Relaxed structures: Cd2SSe

Biaxial strain was applied to Cd2SSe in the (0001) plane. Positive strain is tensile. The atoms and the rest of the lattice relaxed, so that the only stress is the imposed one.

Cd2SSe (P3m1), relaxed in PBE+D3(BJ) (Quantum ESPRESSO):
{"group": "P3m1", "cell": {"a": 4.226, "c": 6.913}, "sites": [["Cd", "1a", 0, 0, 0.5115], ["Cd", "1c", "2/3", "1/3", 0.9894], ["S", "1a", 0, 0, 0.8783], ["Se", "1c", "2/3", "1/3", 0.3726]]}

Cd2SSe (P3m1), -1.2% biaxial strain in the (0001) plane, relaxed in PBE (VASP):
{"group": "P3m1", "cell": {"a": 4.239, "c": 7.078}, "sites": [["Cd", "1a", 0, 0, 0.5132], ["Cd", "1c", "2/3", "1/3", 0.9919], ["S", "1a", 0, 0, 0.8757], ["Se", "1c", "2/3", "1/3", 0.371]]}

Cd2SSe (P3m1), -1.2% biaxial strain in the (0001) plane, relaxed in PBE+D3(BJ) (Quantum ESPRESSO):
{"group": "P3m1", "cell": {"a": 4.176, "c": 6.992}, "sites": [["Cd", "1a", 0, 0, 0.5141], ["Cd", "1c", "2/3", "1/3", 0.9922], ["S", "1a", 0, 0, 0.8756], ["Se", "1c", "2/3", "1/3", 0.3698]]}

Cd2SSe (P3m1), -2.4% biaxial strain in the (0001) plane, relaxed in PBE (VASP):
{"group": "P3m1", "cell": {"a": 4.188, "c": 7.15}, "sites": [["Cd", "1a", 0, 0, 0.5155], ["Cd", "1c", "2/3", "1/3", 0.9943], ["S", "1a", 0, 0, 0.8734], ["Se", "1c", "2/3", "1/3", 0.3685]]}

Cd2SSe (P3m1), -2.4% biaxial strain in the (0001) plane, relaxed in PBE+D3(BJ) (Quantum ESPRESSO):
{"group": "P3m1", "cell": {"a": 4.125, "c": 7.067}, "sites": [["Cd", "1a", 0, 0, 0.5167], ["Cd", "1c", "2/3", "1/3", 0.995], ["S", "1a", 0, 0, 0.8729], ["Se", "1c", "2/3", "1/3", 0.3672]]}

Cd2SSe (P3m1), -3.6% biaxial strain in the (0001) plane, relaxed in PBE (VASP):
{"group": "P3m1", "cell": {"a": 4.136, "c": 7.222}, "sites": [["Cd", "1a", 0, 0, 0.5179], ["Cd", "1c", "2/3", "1/3", 0.9967], ["S", "1a", 0, 0, 0.871], ["Se", "1c", "2/3", "1/3", 0.3661]]}

Cd2SSe (P3m1), -3.6% biaxial strain in the (0001) plane, relaxed in PBE+D3(BJ) (Quantum ESPRESSO):
{"group": "P3m1", "cell": {"a": 4.074, "c": 7.145}, "sites": [["Cd", "1a", 0, 0, 0.5193], ["Cd", "1c", "2/3", "1/3", 0.9978], ["S", "1a", 0, 0, 0.8702], ["Se", "1c", "2/3", "1/3", 0.3645]]}

Cd2SSe (P3m1), -3.6% biaxial strain in the (0001) plane, other dimensions held, relaxed in PBE (VASP):
{"group": "P3m1", "cell": {"a": 4.136, "c": 7.007}, "sites": [["Cd", "1a", 0, 0, 0.5156], ["Cd", "1c", "2/3", "1/3", 0.9935], ["S", "1a", 0, 0, 0.8743], ["Se", "1c", "2/3", "1/3", 0.3683]]}

Cd2SSe (P3m1), -3.6% biaxial strain in the (0001) plane, other dimensions held, relaxed in PBE+D3(BJ) (Quantum ESPRESSO):
{"group": "P3m1", "cell": {"a": 4.074, "c": 6.913}, "sites": [["Cd", "1a", 0, 0, 0.5165], ["Cd", "1c", "2/3", "1/3", 0.9937], ["S", "1a", 0, 0, 0.8743], ["Se", "1c", "2/3", "1/3", 0.3672]]}
